Monoclinic ScNbFeSiGe from first principles

ScNbFeSiGe was modelled from ScHfFeSi2 (C2/m) by replacing Hf by Nb, then replacing 50% of the Si by Ge in an ordered pattern.

Method
r2SCAN: meta-GGA DFT (our DFT code), gave the structure
HSE06: hybrid DFT (our DFT code), at the r2SCAN geometry

Computing times, on virtual CPUs of a shared AMD EPYC server
Method | k-points | One run
r2SCAN (our DFT code) | 9×9×4 | 2.5 min on 1 CPU
r2SCAN (VASP) | 9×9×4 | not given
v2-sregTM (VASP) | 9×9×4 | not given
r2SCAN+rVV10 (our DFT code) | 9×9×4 | 1.8 min on 1 CPU
HSE06 (our DFT code) | 9×9×4 | 1.8 min on 8 CPUs
HISS+SOC (our DFT code) | 9×9×4 | 16 min on 16 CPUs
One run is the wall time to compute the 10-atom cell from scratch, at fixed geometry with those k-points, plus any analysis of its bands, orbitals and charges, which differs between methods.

The properties listed below are for a state with no moment on Fe. HSE06 tends to make a metal's bands too wide and its moments too large, so a GGA is often nearer to measurement. The density of states is a broadened average over interpolated bands, and can be 20% or more from the value at the Fermi level itself.

Structure
The crystal is monoclinic (Cm). Its primitive cell in JSON:
{"lattice_angstrom": [[4.9648, -1.9032, 0.0784], [4.9648, 1.9032, 0.0784], [-4.4779, 0.0, 8.1797]], "species": ["Ge", "Ge", "Si", "Si", "Sc", "Sc", "Fe", "Fe", "Nb", "Nb"], "fractional": [[0.3584, 0.3584, 0.4248], [0.5155, 0.5155, 0.8719], [0.6471, 0.6471, 0.5762], [0.4858, 0.4858, 0.1318], [0.1899, 0.1899, 0.1086], [0.8103, 0.8103, 0.8918], [0.2775, 0.2775, 0.6223], [0.7135, 0.7135, 0.377], [0.0057, 0.0057, 0.3334], [0.9963, 0.9963, 0.6621]]}

Stability
At 0 K, the machine-learned potential MACE-MPA-0 finds no imaginary vibration in a supercell of 40 atoms. Its r2SCAN energy of mixing from ScNbFeSi2 and ScNbFeGe2 in the C2/m structure is +4 meV/atom.

Properties
Property | Method and value
Formation energy (eV/atom) | r2SCAN gives −0.510
Volume per atom (Å³) | r2SCAN gives 15.59
Density of states within 0.4 eV of E_F (states/eV per atom) | r2SCAN gives 0.69, HSE06 gives 0.49

It has no band gap in r2SCAN, and the states at the Fermi level are mainly Fe d, Sc d and Nb d. It has none in HSE06 or HISS+SOC either. PBEsol in our DFT code disagrees on the formation energy, giving −0.657 eV/atom.